Relaxed structures: BaSr4Ca4

One point defect at a time was put into BaSr4Ca4: Ba-on-Ca antisite; Ba-on-Sr antisite; N interstitial. The perfect cell has 27 atoms. Its lattice was held, and the atoms relaxed.

BaSr4Ca4 (I4/mmm), relaxed in r2SCAN:
{"group": "I4/mmm", "cell": {"a": 12.479, "c": 5.929}, "sites": [["Ba", "2a", 0, 0, 0], ["Ca", "8h", 0.1695, 0.1695, 0.5], ["Sr", "8i", 0, 0.3295, 0]]}

A neutral Ba-on-Ca antisite in BaSr4Ca4 (I4/mmm), 27-atom cell, relaxed in r2SCAN:
{"group": "Fmm2", "cell": {"a": 17.648, "b": 17.787, "c": 17.648}, "sites": [["Ba", "4a", 0, 0, 0.3338], ["Ba", "4a", 0, 0, 0.9994], ["Ba", "8c", 0, 0.1689, 0.5019], ["Ca", "4a", 0, 0, 0.6689], ["Ca", "8c", 0, 0.1671, 0.8296], ["Ca", "8c", 0, 0.1689, 0.1673], ["Ca", "8d", 0.1727, 0, 0.5021], ["Ca", "16e", 0.1691, 0.1663, 0.0001], ["Sr", "8d", 0.1655, 0, 0.8349], ["Sr", "8d", 0.1659, 0, 0.1629], ["Sr", "16e", 0.1651, 0.1666, 0.6646], ["Sr", "16e", 0.1668, 0.169, 0.3354]]}

A neutral Ba-on-Ca antisite in BaSr4Ca4 (I4/mmm), 27-atom cell, relaxed in PBEsol:
{"group": "Fmm2", "cell": {"a": 17.226, "b": 17.231, "c": 17.231}, "sites": [["Ba", "4a", 0, 0, 0.0008], ["Ba", "4a", 0, 0, 0.6659], ["Ba", "8d", 0.1699, 0, 0.4982], ["Ca", "4a", 0, 0, 0.3319], ["Ca", "8c", 0, 0.1705, 0.4981], ["Ca", "8d", 0.1667, 0, 0.1698], ["Ca", "8d", 0.1681, 0, 0.833], ["Ca", "16e", 0.1662, 0.1688, 0.9999], ["Sr", "8c", 0, 0.1653, 0.1653], ["Sr", "8c", 0, 0.1667, 0.8367], ["Sr", "16e", 0.1669, 0.1651, 0.3353], ["Sr", "16e", 0.1687, 0.1666, 0.6646]]}

A neutral Ba-on-Sr antisite in BaSr4Ca4 (I4/mmm), 27-atom cell, relaxed in r2SCAN:
{"group": "Imm2", "cell": {"a": 12.479, "b": 17.787, "c": 12.479}, "sites": [["Ba", "2a", 0, 0, 0.6706], ["Ba", "2a", 0, 0, 0.9999], ["Ba", "4d", 0, 0.332, 0.0003], ["Ca", "4c", 0.166, 0.5, 0.1694], ["Ca", "4c", 0.1689, 0.5, 0.8314], ["Ca", "8e", 0.17, 0.166, 0.1694], ["Ca", "8e", 0.1711, 0.1677, 0.8313], ["Sr", "2a", 0, 0, 0.3275], ["Sr", "4c", 0.1702, 0.5, 0.4994], ["Sr", "4d", 0, 0.3327, 0.3297], ["Sr", "4d", 0, 0.3331, 0.6706], ["Sr", "8e", 0.1714, 0.1673, 0.4994]]}

A neutral Ba-on-Sr antisite in BaSr4Ca4 (I4/mmm), 27-atom cell, relaxed in PBEsol:
{"group": "Imm2", "cell": {"a": 12.184, "b": 17.226, "c": 12.184}, "sites": [["Ba", "2a", 0, 0, 0.3295], ["Ba", "2a", 0, 0, 0.9996], ["Ba", "4d", 0, 0.3322, 0.9998], ["Ca", "4c", 0.166, 0.5, 0.8318], ["Ca", "4c", 0.168, 0.5, 0.1681], ["Ca", "8e", 0.169, 0.1663, 0.8312], ["Ca", "8e", 0.1699, 0.1673, 0.1682], ["Sr", "2a", 0, 0, 0.6714], ["Sr", "4c", 0.1698, 0.5, 0.5003], ["Sr", "4d", 0, 0.3329, 0.6702], ["Sr", "4d", 0, 0.3333, 0.3296], ["Sr", "8e", 0.1709, 0.1673, 0.5006]]}

A neutral N interstitial in BaSr4Ca4 (I4/mmm), 27-atom cell, relaxed in r2SCAN:
{"group": "Fmm2", "cell": {"a": 17.648, "b": 17.787, "c": 17.648}, "sites": [["Ba", "4a", 0, 0, 0.6618], ["Ba", "8c", 0, 0.1695, 0.1672], ["Ca", "4a", 0, 0, 0.3542], ["Ca", "4a", 0, 0, 0.9989], ["Ca", "8c", 0, 0.138, 0.497], ["Ca", "8c", 0, 0.1684, 0.8387], ["Ca", "8d", 0.1703, 0, 0.1657], ["Ca", "16e", 0.1707, 0.1658, 0.6684], ["N", "4a", 0, 0, 0.489], ["Sr", "8d", 0.1516, 0, 0.5013], ["Sr", "8d", 0.1648, 0, 0.8349], ["Sr", "16e", 0.1641, 0.1693, 0.0032], ["Sr", "16e", 0.1663, 0.1675, 0.3302]]}

A neutral N interstitial in BaSr4Ca4 (I4/mmm), 27-atom cell, relaxed in PBEsol:
{"group": "Fmm2", "cell": {"a": 17.226, "b": 17.231, "c": 17.231}, "sites": [["Ba", "4a", 0, 0, 0.3348], ["Ba", "8d", 0.1697, 0, 0.833], ["Ca", "4a", 0, 0, 0.0002], ["Ca", "4a", 0, 0, 0.6493], ["Ca", "8c", 0, 0.169, 0.8337], ["Ca", "8d", 0.1398, 0, 0.5029], ["Ca", "8d", 0.1688, 0, 0.1615], ["Ca", "16e", 0.1657, 0.1697, 0.3314], ["N", "4a", 0, 0, 0.5143], ["Sr", "8c", 0, 0.1525, 0.4987], ["Sr", "8c", 0, 0.1655, 0.1649], ["Sr", "16e", 0.1675, 0.1663, 0.6695], ["Sr", "16e", 0.169, 0.1644, 0.9969]]}
